Relaxed structures: SmB5P

In SmB5P, every Sm atom was replaced by Sc or La. Each began in the structure of SmB5P, and the atoms and the lattice relaxed within its symmetry.

ScB5P (P4mm), held on the lattice of SmB5P, relaxed in PBE (VASP):
{"group": "P4mm", "cell": {"a": 4.238, "c": 4.536}, "sites": [["B", "1b", 0.5, 0.5, 0.195], ["B", "4f", 0.1914, 0.5, 0.455], ["P", "1b", 0.5, 0.5, 0.7905], ["Sc", "1a", 0, 0, 0.1944]]}
